Relaxed structures from a DFT study of N on O's site in LiTaO3 (R3c)

They can include metastable forms and reference structures, such as a clean host or a free molecule. Learned potentials proposed many of the starting structures, and made any amorphous part.

A periodic cell (Li16NO47Ta16, charge -1), relaxed in r2SCAN:
80
Lattice="5.1374 -8.8982 0 -5.1374 -8.8982 0 -5.1374 -2.9661 -9.201" pbc="T T T"
Li -5.129 -11.864 -9.179
Li -7.662 -7.419 -9.198
Li -2.576 -7.422 -9.171
Li 0.013 -11.892 -9.105
Ta -5.138 -14.84 -8.478
Ta -7.705 -10.384 -8.483
Ta -2.564 -10.384 -8.481
Ta -5.129 -5.937 -8.481
O -4.478 -4.415 -7.562
O -4.207 -19.494 -7.532
O -4.147 -16.159 -7.502
O -6.786 -15.027 -7.519
O -1.649 -15.04 -7.528
O -4.486 -13.302 -7.521
O -6.701 -11.704 -7.511
O -1.57 -11.726 -7.541
O -4.209 -10.586 -7.512
O -7.055 -8.85 -7.519
O -1.92 -8.847 -7.517
O -4.132 -7.265 -7.511
Li -2.55 -13.361 -6.875
Li -5.132 -8.897 -6.884
Li 0.011 -8.939 -6.867
Li -2.612 -4.436 -6.872
Ta -2.567 -16.316 -6.179
Ta -5.137 -11.876 -6.181
Ta -2.556 -7.416 -6.175
Ta -0.034 -11.818 -6.147
O -3.538 -17.607 -5.185
O -3.208 -14.771 -5.23
O -6.124 -13.194 -5.208
O -1.002 -13.214 -5.215
O -3.494 -12.064 -5.214
O -5.778 -10.333 -5.221
N -0.661 -10.306 -5.226
O -3.565 -8.731 -5.208
O -6.049 -7.613 -5.218
O -0.926 -7.562 -5.201
O -3.222 -5.883 -5.221
O -3.473 -3.181 -5.226
Li -2.591 -10.382 -4.572
Li 2.552 -10.389 -4.562
Li -5.134 -5.929 -4.604
Li 0.026 -5.952 -4.535
Ta -2.559 -13.345 -3.887
Ta -0.051 -8.968 -3.928
Ta -5.141 -8.899 -3.884
Ta -2.581 -4.441 -3.893
O -1.643 -17.992 -2.915
O -1.574 -14.673 -2.904
O -4.207 -13.535 -2.926
O 0.917 -13.543 -2.914
O -1.919 -11.815 -2.915
O -4.141 -10.22 -2.914
O 1.007 -10.208 -2.887
O -1.659 -9.075 -2.872
O -4.487 -7.365 -2.919
O 0.641 -7.324 -2.938
O -1.587 -5.753 -2.901
O -1.924 -2.908 -2.927
Li 0 -11.854 -2.292
Li -2.567 -7.409 -2.272
Li 2.53 -7.426 -2.304
Li -0.009 -2.993 -2.234
Ta 0 -14.838 -1.584
Ta -2.565 -10.379 -1.58
Ta 2.567 -10.383 -1.58
Ta 0.015 -5.966 -1.614
O -0.984 -16.153 -0.603
O -0.641 -13.301 -0.616
O -3.554 -11.714 -0.622
O 1.578 -11.707 -0.604
O -0.919 -10.588 -0.61
O -3.218 -8.853 -0.61
O 1.927 -8.845 -0.618
O -0.997 -7.257 -0.608
O -3.487 -6.13 -0.616
O 1.655 -6.137 -0.61
O -0.621 -4.396 -0.645
O -0.919 -1.691 -0.626

A periodic cell (Li16NO47Ta16, charge +1), relaxed in r2SCAN:
80
Lattice="5.1374 -8.8982 0 -5.1374 -8.8982 0 -5.1374 -2.9661 -9.201" pbc="T T T"
Li -2.553 -16.303 -9.164
Li -10.23 -11.878 -9.198
Li -5.191 -11.898 -9.16
Ta -5.124 -14.839 -8.493
Ta -2.583 -10.554 -8.508
Ta -7.668 -10.37 -8.511
Ta -5.103 -5.959 -8.482
O -4.182 -19.552 -7.603
O -4.075 -16.138 -7.554
O -1.588 -11.877 -7.612
O -6.766 -15.202 -7.533
O -1.601 -15.048 -7.504
O -4.533 -13.307 -7.511
O -6.684 -11.705 -7.542
O -4.191 -10.568 -7.472
O -7.044 -8.857 -7.51
O -4.047 -7.298 -7.538
O -4.474 -4.406 -7.529
Li -4.853 -17.826 -6.946
Li -7.677 -13.345 -6.92
Li -5.121 -8.896 -6.859
Li -2.599 -13.403 -6.85
O -1.61 -9.355 -6.83
Ta -2.536 -16.296 -6.177
Ta -0.02 -11.864 -6.249
Ta -5.164 -11.847 -6.168
Ta -2.571 -7.385 -6.096
N -0.936 -10.095 -5.708
O -3.59 -17.622 -5.262
O -3.2 -14.767 -5.229
O -6.208 -13.17 -5.239
O -1.011 -13.156 -5.205
O -3.54 -12.087 -5.19
O -5.811 -10.32 -5.203
O -3.614 -8.7 -5.171
O -6.059 -7.601 -5.189
O -3.247 -5.874 -5.196
O -3.587 -3.109 -5.169
O -0.938 -7.454 -5.116
Li -2.668 -10.386 -4.561
Li 2.522 -10.348 -4.608
Li -0.036 -14.806 -4.535
Li -5.115 -14.74 -4.54
Ta -2.549 -13.339 -3.883
Ta -5.158 -8.893 -3.859
Ta -0.03 -8.833 -3.937
Ta -2.582 -4.439 -3.866
O 0.963 -10.201 -2.995
O -1.652 -9.114 -2.954
O -1.678 -17.967 -2.883
O -1.561 -14.665 -2.903
O -4.191 -13.568 -2.891
O 0.916 -13.549 -2.903
O -1.913 -11.795 -2.942
O -4.154 -10.225 -2.917
O -4.513 -7.372 -2.875
O 0.647 -7.366 -2.914
O -1.564 -5.712 -2.88
O -1.92 -2.893 -2.927
Li -2.56 -16.288 -2.313
Li -0.013 -11.849 -2.28
Li -2.559 -7.403 -2.271
Li 0.027 -2.975 -2.263
Ta 0.01 -14.822 -1.568
Ta -2.558 -10.358 -1.606
Ta 2.576 -10.415 -1.629
Ta 0.047 -5.937 -1.556
O 1.54 -11.697 -0.651
O -3.19 -8.822 -0.672
O -0.658 -13.293 -0.628
O -3.583 -11.678 -0.636
O -0.945 -10.595 -0.6
O 1.899 -8.867 -0.585
O -0.974 -7.271 -0.636
O -3.478 -6.111 -0.61
O -0.617 -4.415 -0.596
O -0.953 -1.722 -0.619
O -1.007 -16.097 -0.517
O 1.679 -6.127 -0.521
Li -2.578 -13.25 -0.12

A periodic cell (Li16NO47Ta16, charge +1, atomic moments summing to 1.4 μB), relaxed in r2SCAN:
80
Lattice="5.1374 -8.8982 0 -5.1374 -8.8982 0 -5.1374 -2.9661 -9.201" pbc="T T T"
Li -7.677 -16.313 -9.171
Li -2.611 -16.324 -9.176
Li -5.135 -11.869 -9.151
Ta -5.138 -14.82 -8.486
Ta -7.709 -10.385 -8.481
Ta -2.573 -10.387 -8.475
Ta -5.16 -6.015 -8.527
O -4.38 -4.473 -7.613
O -4.226 -19.499 -7.515
O -4.119 -16.137 -7.523
O -6.773 -15.071 -7.514
O -1.629 -15.028 -7.499
O -4.503 -13.291 -7.52
O -6.701 -11.7 -7.517
O -1.545 -11.723 -7.511
O -4.21 -10.587 -7.508
O -1.899 -8.879 -7.49
O -7.075 -8.85 -7.512
O -4.136 -7.282 -7.52
Li -5.102 -17.748 -6.973
Li -7.615 -13.39 -6.888
Li -2.605 -13.354 -6.866
Li -5.15 -8.918 -6.85
Ta 0.08 -12.093 -6.349
Ta -2.579 -16.318 -6.173
Ta -5.144 -11.856 -6.177
Ta -2.58 -7.433 -6.175
O -3.606 -17.633 -5.208
O -3.21 -14.768 -5.219
O -6.147 -13.184 -5.222
O -0.991 -13.192 -5.238
O -3.493 -12.064 -5.216
N -0.531 -10.382 -5.188
O -5.792 -10.327 -5.217
O -3.584 -8.747 -5.212
O -0.928 -7.65 -5.194
O -6.072 -7.618 -5.208
O -3.204 -5.892 -5.222
O -3.502 -3.184 -5.234
Li -5.136 -14.798 -4.594
Li 2.542 -10.385 -4.584
Li 0.005 -14.848 -4.527
Li -2.721 -10.385 -4.463
Ta -2.586 -13.342 -3.875
Ta -5.165 -8.889 -3.875
Ta -2.565 -4.457 -3.875
Ta 0.012 -8.788 -3.79
O -1.914 -11.775 -2.965
O -1.66 -17.998 -2.908
O -1.565 -14.644 -2.914
O 0.924 -13.554 -2.922
O -4.211 -13.522 -2.898
O -4.14 -10.205 -2.911
O 0.972 -10.194 -2.909
O -1.643 -9.074 -2.905
O -4.505 -7.358 -2.922
O 0.727 -7.286 -2.89
O -1.55 -5.774 -2.916
O -1.941 -2.909 -2.927
Li -0.007 -11.865 -2.285
Li -5.149 -11.845 -2.309
Li -2.596 -7.401 -2.263
Li -2.52 -16.297 -2.243
Ta -0.002 -14.823 -1.579
Ta -2.578 -10.397 -1.567
Ta 2.563 -10.385 -1.577
Ta 0.009 -5.931 -1.565
O -1.013 -16.145 -0.623
O -0.639 -13.289 -0.624
O -3.57 -11.739 -0.648
O 1.563 -11.704 -0.618
O -0.933 -10.584 -0.607
O -3.208 -8.85 -0.626
O 1.93 -8.848 -0.609
O -0.995 -7.249 -0.612
O -3.495 -6.143 -0.613
O 1.64 -6.12 -0.574
O -0.682 -4.398 -0.627
O -0.927 -1.696 -0.615
Li -5.14 -8.895 -0.083

A periodic cell (Li16NO47Ta16, charge +3), relaxed in r2SCAN:
80
Lattice="5.1374 -8.8982 0 -5.1374 -8.8982 0 -5.1374 -2.9661 -9.201" pbc="T T T"
Li -2.628 -16.317 -9.133
Li -5.221 -11.924 -9.128
Ta -2.758 -10.373 -8.695
Ta -5.108 -14.837 -8.497
Ta -7.665 -10.369 -8.507
Ta -5.137 -5.983 -8.476
O -4.2 -19.506 -7.54
O -4.065 -16.139 -7.547
O -6.748 -15.238 -7.519
O -4.538 -13.311 -7.507
O -6.713 -11.722 -7.545
O -4.245 -10.567 -7.515
O -7.056 -8.858 -7.495
O -4.067 -7.272 -7.524
O -4.445 -4.409 -7.52
O -1.601 -15.024 -7.442
O -1.708 -11.61 -7.319
O -1.666 -9.341 -7.159
Li -4.929 -17.77 -7.001
Li -7.554 -13.434 -6.967
Li -2.651 -13.382 -6.777
Li -5.135 -8.892 -6.831
Ta 0.151 -11.97 -6.3
N -1.541 -10.53 -6.309
Ta -2.56 -16.317 -6.174
Ta -5.176 -11.838 -6.18
Ta -2.575 -7.394 -6.092
O -3.682 -17.676 -5.257
O -6.217 -13.187 -5.254
O -3.197 -14.791 -5.201
O -0.986 -13.063 -5.197
O -3.579 -12.133 -5.182
O -5.813 -10.329 -5.202
O -3.613 -8.733 -5.222
O -6.09 -7.626 -5.173
O -3.22 -5.89 -5.19
O -0.931 -7.652 -5.125
O -3.512 -3.093 -5.13
Li -5.123 -14.715 -4.69
Li -2.585 -19.216 -4.589
Li -2.748 -10.416 -4.601
Li -0.037 -14.824 -4.511
Ta -2.555 -13.328 -3.874
Ta -5.147 -8.893 -3.87
Ta -2.559 -4.425 -3.861
Ta 0.108 -8.716 -3.751
O -1.579 -9.132 -2.968
O -1.657 -18.012 -2.884
O -1.531 -14.647 -2.935
O 0.948 -13.558 -2.904
O -4.201 -13.545 -2.872
O -1.917 -11.793 -2.93
O -4.117 -10.206 -2.931
O 1.004 -10.207 -2.945
O -4.507 -7.373 -2.896
O -1.533 -5.776 -2.912
O -1.877 -2.934 -2.866
O 0.8 -7.325 -2.782
Li -2.407 -16.279 -2.408
Li -0.001 -11.856 -2.298
Li -5.057 -11.82 -2.334
Li -2.595 -7.442 -2.295
Ta 0.013 -14.819 -1.569
Ta -2.551 -10.366 -1.606
Ta 2.603 -10.439 -1.599
Ta -0.062 -5.838 -1.584
O -3.166 -8.802 -0.682
O -1.061 -16.142 -0.618
O -0.652 -13.306 -0.622
O 1.555 -11.713 -0.633
O -3.614 -11.65 -0.628
O -0.951 -10.612 -0.582
O 1.886 -8.875 -0.564
O -0.953 -7.23 -0.611
O -3.491 -6.126 -0.598
O -0.701 -4.37 -0.573
O 1.643 -5.991 -0.511
O -0.959 -1.654 -0.534
Li -5.073 -8.855 -0.198
Li -2.55 -13.158 -0.072

A periodic cell (Li16NO47Ta16, charge +3, atomic moments summing to 1.5 μB), relaxed in r2SCAN:
80
Lattice="5.1374 -8.8982 0 -5.1374 -8.8982 0 -5.1374 -2.9661 -9.201" pbc="T T T"
Li -5.13 -11.86 -9.18
Ta -5.142 -14.813 -8.478
Ta -2.581 -10.345 -8.455
Ta -5.166 -6.029 -8.55
Ta -7.734 -10.364 -8.437
O -4.099 -16.151 -7.547
O -6.745 -15.058 -7.473
O -1.613 -15.069 -7.485
O -4.499 -13.281 -7.54
O -6.711 -11.708 -7.524
O -1.504 -11.642 -7.452
O -4.204 -10.574 -7.475
O -7.019 -8.879 -7.465
O -1.896 -8.847 -7.496
O -4.106 -7.258 -7.543
O -4.367 -4.483 -7.52
O -4.214 -19.478 -7.394
Li -2.564 -13.317 -7.083
Li -5.134 -17.722 -6.999
Li -7.58 -13.406 -6.835
Li -5.081 -8.906 -6.837
Ta 0.088 -12.132 -6.332
Ta -2.574 -16.422 -6.224
Ta -5.171 -11.852 -6.193
Ta -2.586 -7.423 -6.18
O -1.039 -13.34 -5.356
O -3.654 -8.707 -5.252
O -3.648 -17.694 -5.227
O -3.361 -14.895 -5.2
O -6.17 -13.177 -5.237
O -3.509 -12.125 -5.215
O -5.77 -10.343 -5.18
O -0.949 -7.799 -5.181
O -6.127 -7.617 -5.153
O -3.163 -5.892 -5.195
O -3.541 -3.165 -5.159
Li -2.972 -10.367 -4.672
Li -0.182 -5.96 -4.662
Li 2.544 -10.399 -4.55
Li -5.094 -5.96 -4.542
N -0.978 -11.004 -4.367
Ta -2.671 -13.568 -4.081
Ta -5.167 -8.859 -3.862
Ta -2.549 -4.414 -3.853
Ta 0.066 -8.782 -3.748
O -1.523 -11.64 -3.405
O -4.029 -10.208 -2.971
O -1.623 -17.988 -2.857
O -1.543 -14.599 -2.939
O 0.968 -13.553 -2.876
O -4.13 -13.513 -2.864
O 1.036 -10.183 -2.879
O -4.488 -7.353 -2.9
O 0.747 -7.328 -2.852
O -1.483 -5.758 -2.948
O -1.889 -2.901 -2.889
O -1.591 -9.018 -2.796
Li -5.06 -11.829 -2.382
Li -2.559 -7.3 -2.321
Li -2.484 -16.288 -2.172
Li 0.193 -11.868 -2.12
Ta -0.005 -14.802 -1.572
Ta 2.598 -10.365 -1.544
Ta -2.622 -10.232 -1.51
Ta -0.002 -5.914 -1.546
O -3.565 -11.694 -0.69
O -1.037 -16.114 -0.627
O -0.642 -13.26 -0.639
O 1.567 -11.688 -0.615
O -0.957 -10.61 -0.645
O 1.954 -8.847 -0.561
O -1.03 -7.221 -0.6
O -3.517 -6.149 -0.556
O 1.626 -6.116 -0.561
O -0.701 -4.395 -0.612
O -3.31 -8.838 -0.53
O -0.909 -1.657 -0.538
Li 5.036 -8.831 -0.065
Li -2.548 -13.32 -0.006
Li 2.494 -13.325 -0.023

A periodic cell (Li16NO47Ta16, atomic moments summing to 0.7 μB), relaxed in r2SCAN:
80
Lattice="5.1374 -8.8982 0 -5.1374 -8.8982 0 -5.1374 -2.9661 -9.201" pbc="T T T"
Li -7.695 -16.31 -9.188
Li -5.132 -11.864 -9.166
Li -7.7 -7.42 -9.181
Li -5.129 -2.974 -9.178
Ta -5.137 -14.831 -8.48
Ta -7.708 -10.381 -8.476
Ta -2.569 -10.389 -8.483
Ta -5.141 -5.957 -8.501
O -4.457 -4.412 -7.575
O -4.221 -19.478 -7.52
O -4.125 -16.142 -7.511
O -6.778 -15.05 -7.516
O -1.634 -15.025 -7.521
O -4.495 -13.295 -7.522
O -6.707 -11.701 -7.508
O -1.561 -11.727 -7.535
O -4.211 -10.591 -7.515
O -1.905 -8.87 -7.506
O -7.063 -8.844 -7.514
O -4.131 -7.266 -7.517
Li -5.094 -17.777 -6.922
Li -2.582 -13.36 -6.872
Li -5.145 -8.908 -6.874
Li -2.554 -4.467 -6.889
Ta -2.561 -16.31 -6.171
Ta -5.14 -11.869 -6.177
Ta 0.013 -11.932 -6.226
Ta -2.574 -7.434 -6.186
O -3.546 -17.596 -5.182
O -3.201 -14.76 -5.226
O -6.134 -13.193 -5.214
O -0.985 -13.206 -5.209
O -3.497 -12.072 -5.212
O -5.783 -10.329 -5.221
N -0.674 -10.338 -5.197
O -3.575 -8.743 -5.211
O -6.044 -7.61 -5.215
O -0.92 -7.637 -5.216
O -3.201 -5.895 -5.223
O -3.496 -3.188 -5.22
Li 2.547 -10.38 -4.582
Li -5.124 -5.942 -4.565
Li 0.02 -5.938 -4.569
Li -2.626 -10.396 -4.535
Ta -2.571 -13.341 -3.876
Ta -5.149 -8.898 -3.879
Ta -0.024 -8.881 -3.858
Ta -2.569 -4.456 -3.882
O -1.657 -18.001 -2.922
O -1.571 -14.659 -2.901
O 0.924 -13.556 -2.916
O -4.207 -13.531 -2.908
O -1.917 -11.791 -2.933
O -4.135 -10.209 -2.91
O 0.974 -10.223 -2.922
O -1.645 -9.053 -2.853
O -4.497 -7.364 -2.918
O 0.667 -7.313 -2.924
O -1.567 -5.767 -2.906
O -1.932 -2.912 -2.929
Li -0.006 -11.874 -2.27
Li -2.585 -7.401 -2.255
Li 2.57 -7.416 -2.282
Li -0.002 -2.968 -2.27
Ta -0.002 -14.835 -1.578
Ta -2.568 -10.376 -1.571
Ta 2.568 -10.387 -1.585
Ta 0.011 -5.947 -1.587
O -0.998 -16.157 -0.616
O -0.638 -13.296 -0.619
O -3.562 -11.713 -0.626
O 1.568 -11.704 -0.617
O -0.924 -10.586 -0.605
O -3.217 -8.847 -0.605
O 1.923 -8.846 -0.63
O -0.996 -7.245 -0.601
O -3.491 -6.135 -0.612
O 1.649 -6.133 -0.598
O -0.64 -4.391 -0.634
O -0.927 -1.69 -0.627

A periodic cell (Li16NO47Ta16, charge +2, atomic moments summing to 0.7 μB), relaxed in r2SCAN:
80
Lattice="5.1374 -8.8982 0 -5.1374 -8.8982 0 -5.1374 -2.9661 -9.201" pbc="T T T"
Li -2.587 -16.303 -9.163
Li -5.222 -11.909 -9.156
Ta -2.61 -10.615 -8.567
Ta -5.127 -14.828 -8.496
Ta -7.667 -10.367 -8.506
Ta -5.116 -6.007 -8.502
O -4.186 -19.54 -7.57
O -4.058 -16.116 -7.566
O -1.562 -11.881 -7.631
O -4.419 -4.443 -7.552
O -6.76 -15.223 -7.518
O -1.592 -15.039 -7.481
O -4.534 -13.3 -7.509
O -6.671 -11.695 -7.54
O -4.165 -10.561 -7.459
O -7.053 -8.855 -7.5
O -4.053 -7.306 -7.535
Li -4.791 -17.781 -7.041
Li -7.61 -13.359 -6.943
Li -5.114 -8.904 -6.853
Li -2.608 -13.393 -6.849
O -1.578 -9.413 -6.743
Ta 0.053 -11.995 -6.322
Ta -2.545 -16.286 -6.174
Ta -5.157 -11.839 -6.162
Ta -2.594 -7.347 -6.067
N -0.933 -10.082 -5.757
O -3.651 -17.628 -5.296
O -3.201 -14.761 -5.216
O -6.203 -13.172 -5.241
O -1.008 -13.123 -5.213
O -3.527 -12.07 -5.186
O -5.811 -10.314 -5.199
O -3.614 -8.696 -5.173
O -6.078 -7.6 -5.173
O -3.278 -5.852 -5.186
O -3.564 -3.121 -5.184
O -0.966 -7.46 -5.086
Li -5.123 -14.731 -4.557
Li 2.509 -10.343 -4.643
Li -0.054 -14.804 -4.503
Li -2.743 -10.369 -4.474
Ta -2.567 -13.326 -3.871
Ta -5.168 -8.882 -3.855
Ta -0.006 -8.798 -3.89
Ta -2.57 -4.435 -3.857
O 0.976 -10.203 -3.005
O -1.643 -9.128 -2.961
O -1.679 -17.961 -2.871
O -1.55 -14.646 -2.914
O -4.196 -13.56 -2.879
O 0.929 -13.537 -2.892
O -1.919 -11.785 -2.941
O -4.151 -10.212 -2.915
O -4.518 -7.364 -2.869
O 0.678 -7.352 -2.89
O -1.555 -5.718 -2.884
O -1.895 -2.894 -2.928
Li -2.536 -16.267 -2.35
Li -5.099 -11.859 -2.278
Li -0.015 -11.843 -2.293
Li -2.567 -7.407 -2.277
Ta 0.013 -14.808 -1.565
Ta -2.569 -10.364 -1.591
Ta 2.583 -10.44 -1.644
Ta 0.042 -5.934 -1.547
O 1.534 -11.697 -0.657
O -3.195 -8.825 -0.659
O -0.659 -13.288 -0.623
O -3.593 -11.696 -0.645
O -0.955 -10.594 -0.587
O 1.857 -8.892 -0.603
O -0.981 -7.27 -0.634
O -3.486 -6.114 -0.595
O -0.644 -4.419 -0.587
O -0.957 -1.727 -0.615
O -1.023 -16.082 -0.512
O 1.666 -6.131 -0.515
Li -2.569 -13.266 -0.108
Li -5.104 -8.904 -0.051

A periodic cell (Li16NO47Ta16, charge +5), relaxed in r2SCAN:
80
Lattice="5.1374 -8.8982 0 -5.1374 -8.8982 0 -5.1374 -2.9661 -9.201" pbc="T T T"
Li -2.634 -16.339 -9.093
Li -5.247 -11.931 -9.122
Ta -2.657 -10.618 -8.63
Ta -5.268 -5.95 -8.582
Ta -7.634 -10.377 -8.481
Ta -5.129 -14.828 -8.413
Li -4.89 -17.821 -8.142
O -4.195 -19.535 -7.519
O -4.13 -16.178 -7.474
O -1.634 -15.035 -7.453
O -6.649 -11.688 -7.51
O -1.535 -11.708 -7.495
O -4.168 -10.558 -7.45
O -4.243 -7.327 -7.526
O -4.32 -4.555 -7.468
O -4.509 -13.304 -7.446
O -7.095 -8.859 -7.439
O -6.746 -15.171 -7.308
O -1.804 -9.051 -7.164
Li -7.482 -13.33 -6.91
Li -2.585 -13.361 -6.818
Li -5.218 -8.966 -6.844
Ta 0.148 -12.087 -6.422
Ta -5.113 -11.816 -6.156
N -1.056 -9.319 -6.18
Ta -2.936 -7.226 -6.222
Ta -2.624 -16.319 -6.125
O -1.023 -8.319 -5.387
O -3.219 -14.759 -5.18
O -6.207 -13.133 -5.218
O -1.007 -13.071 -5.224
O -5.778 -10.298 -5.18
O -3.593 -8.676 -5.169
O -3.638 -17.645 -5.096
O -3.517 -12.03 -5.129
O -6.119 -7.6 -5.132
O -3.369 -5.821 -5.128
O -3.557 -3.11 -5.149
Li -7.698 -10.376 -4.8
Li -0.142 -14.781 -4.539
Li -5.046 -14.488 -4.455
Li -2.826 -10.338 -4.356
Ta -2.522 -13.287 -3.892
Ta -2.551 -4.41 -3.851
Ta -5.2 -8.872 -3.842
Ta 0.207 -8.867 -3.611
O -1.563 -9.145 -2.969
O -1.497 -5.783 -2.98
O -1.511 -14.612 -2.918
O -4.163 -13.574 -2.855
O -1.916 -11.785 -2.878
O -4.125 -10.169 -2.885
O -1.669 -17.992 -2.81
O 0.973 -13.491 -2.813
O 0.999 -10.34 -2.835
O -4.501 -7.37 -2.83
O 0.774 -7.356 -2.772
O -1.841 -2.935 -2.845
Li -5.019 -11.85 -2.459
Li -2.437 -16.226 -2.37
Li -2.542 -7.456 -2.301
Li -0.045 -11.884 -2.173
Ta 0.042 -14.786 -1.635
Ta 2.612 -10.505 -1.583
Ta -2.582 -10.386 -1.539
Ta 0.014 -5.881 -1.528
O -3.622 -11.705 -0.622
O 1.823 -8.94 -0.592
O -3.163 -8.816 -0.635
O -0.997 -7.236 -0.617
O -0.734 -4.385 -0.593
O -1.046 -16.047 -0.519
O -0.625 -13.337 -0.499
O 1.58 -11.705 -0.525
O -0.969 -10.642 -0.513
O -3.557 -6.123 -0.483
O 1.619 -6.113 -0.48
O -0.927 -1.599 -0.51
Li -2.556 -13.317 -0.415
Li -5.085 -8.773 -0.33

A periodic cell (Li16NO47Ta16, charge +4, atomic moments summing to 0.8 μB), relaxed in r2SCAN:
80
Lattice="5.1374 -8.8982 0 -5.1374 -8.8982 0 -5.1374 -2.9661 -9.201" pbc="T T T"
Li -2.632 -16.336 -9.139
Li -5.267 -11.905 -9.088
Ta -2.787 -10.406 -8.829
Ta -5.093 -14.85 -8.485
Ta -7.72 -10.362 -8.465
Ta -5.149 -6.013 -8.51
O -4.057 -16.133 -7.509
O -6.738 -15.244 -7.482
O -4.539 -13.333 -7.464
O -6.711 -11.698 -7.524
O -4.222 -10.611 -7.537
O -7.045 -8.844 -7.474
O -4.08 -7.293 -7.511
O -4.323 -4.501 -7.462
O -4.198 -19.464 -7.393
O -1.578 -14.998 -7.42
O -1.656 -11.464 -7.269
O -1.805 -9.29 -7.173
Li -7.462 -13.44 -7.058
Li -5.111 -8.938 -6.918
Li -4.947 -17.687 -6.836
Li -2.655 -13.408 -6.736
N -1.565 -10.389 -6.404
Ta 0.244 -12.08 -6.313
Ta -2.529 -16.308 -6.175
Ta -5.156 -11.824 -6.182
Ta -2.616 -7.373 -6.09
O -3.643 -17.625 -5.2
O -3.172 -14.767 -5.187
O -6.199 -13.187 -5.241
O -0.983 -13.034 -5.216
O -3.546 -12.07 -5.172
O -5.817 -10.323 -5.196
O -3.604 -8.749 -5.189
O -0.932 -7.726 -5.165
O -6.107 -7.592 -5.086
O -3.244 -5.904 -5.148
O -3.492 -3.113 -5.101
Li -5.116 -14.764 -4.848
Li -2.591 -19.215 -4.61
Li -0.058 -14.777 -4.486
Li -2.72 -10.387 -4.441
Ta -2.581 -13.295 -3.863
Ta -5.131 -8.909 -3.886
Ta -2.533 -4.449 -3.857
Ta 0.094 -8.724 -3.732
O 1.007 -10.225 -2.956
Li -2.398 -16.268 -2.896
O -1.513 -14.597 -2.939
O 0.97 -13.579 -2.877
O -4.199 -13.53 -2.855
O -1.914 -11.762 -2.92
O -4.124 -10.193 -2.868
O -1.591 -9.123 -2.931
O -1.543 -5.814 -2.911
O -1.626 -18.038 -2.838
O -4.541 -7.425 -2.799
O 0.79 -7.326 -2.778
O -1.862 -2.962 -2.848
Li 0.004 -11.876 -2.337
Li -5.049 -11.827 -2.332
Li -2.609 -7.45 -2.254
Ta 0.002 -14.798 -1.558
Ta 2.593 -10.475 -1.617
Ta -2.533 -10.37 -1.561
Ta -0.086 -5.865 -1.591
Li -5.126 -8.867 -0.843
O -1.063 -16.138 -0.575
O -0.671 -13.3 -0.594
O -3.611 -11.663 -0.61
O 1.551 -11.739 -0.623
O 1.811 -8.932 -0.59
O -3.171 -8.809 -0.632
O -0.979 -7.211 -0.58
O -3.515 -6.129 -0.555
O -0.711 -4.381 -0.57
O -0.953 -10.603 -0.528
O 1.616 -5.973 -0.519
O -0.972 -1.655 -0.509
Li -2.548 -13.18 -0.057

A periodic cell (Li16NO47Ta16, charge +5), relaxed in r2SCAN:
80
Lattice="5.1374 -8.8982 0 -5.1374 -8.8982 0 -5.1374 -2.9661 -9.201" pbc="T T T"
Li -5.044 -11.92 -9.12
Li -2.541 -7.464 -9.098
Ta -7.482 -10.328 -8.623
Ta -5.082 -6.006 -8.577
Ta -5.191 -14.774 -8.471
Ta -2.594 -10.384 -8.41
Li -5.251 -17.578 -8.094
O -4.12 -16.11 -7.492
O -1.619 -14.828 -7.452
O -4.555 -13.269 -7.477
O -7.049 -8.8 -7.513
O -1.947 -8.816 -7.495
O -4.397 -4.453 -7.499
O -6.742 -15.055 -7.378
O -6.79 -11.662 -7.434
O -4.228 -10.604 -7.439
O -4.163 -7.229 -7.448
O -4.176 -19.196 -7.21
O -1.523 -11.557 -7.219
Li -2.702 -13.167 -6.888
Li -7.621 -13.384 -6.821
Li -5.132 -8.906 -6.828
Ta -2.456 -16.106 -6.393
Ta -0.009 -12.263 -6.214
Ta -5.216 -11.851 -6.148
Ta -2.591 -7.479 -6.13
N 0.671 -9.995 -6.009
O -3.829 -17.96 -5.437
Li -5.19 -14.864 -5.22
O -6.206 -13.189 -5.174
O -3.546 -12.15 -5.187
O -3.622 -8.765 -5.167
O -6.152 -7.655 -5.195
O -3.261 -14.879 -5.136
O -1.014 -13.343 -5.129
O -5.832 -10.357 -5.128
O -0.934 -7.768 -5.11
O -3.207 -5.933 -5.132
O -3.58 -3.182 -5.141
Li -2.9 -10.462 -4.453
Li -5.117 -6.049 -4.513
Li -2.506 -1.701 -4.354
Ta -5.24 -8.885 -3.88
Ta -2.654 -13.371 -3.844
Ta -2.559 -4.534 -3.816
Ta -0.056 -8.699 -3.618
O -1.971 -11.766 -2.974
O 0.954 -10.175 -2.967
O -1.696 -18.003 -2.851
O -4.581 -7.363 -2.877
O -1.982 -2.933 -2.882
O -1.656 -14.651 -2.804
O 0.908 -13.566 -2.835
O -4.259 -13.46 -2.799
O -4.172 -10.147 -2.825
O -1.677 -9.042 -2.806
O 0.759 -7.314 -2.774
O -1.592 -5.809 -2.783
Li -5.217 -11.75 -2.431
Li -2.696 -7.4 -2.383
Li -0.014 -11.83 -2.338
Li 2.623 -7.434 -2.131
Ta -0.068 -14.806 -1.615
Ta 0.056 -5.811 -1.557
Ta -2.6 -10.387 -1.545
Ta 2.545 -10.409 -1.535
Li -5.152 -8.885 -0.688
O -3.555 -11.757 -0.574
O 1.512 -11.695 -0.602
O -0.948 -10.591 -0.59
O -0.896 -7.297 -0.577
O -0.921 -1.719 -0.613
O -1.005 -16.122 -0.496
O -0.651 -13.356 -0.473
O -3.212 -8.861 -0.521
O 1.975 -8.87 -0.507
O -3.587 -6.2 -0.486
O 1.608 -6.123 -0.501
O -0.743 -4.431 -0.498
Li 2.429 -13.36 -0.199
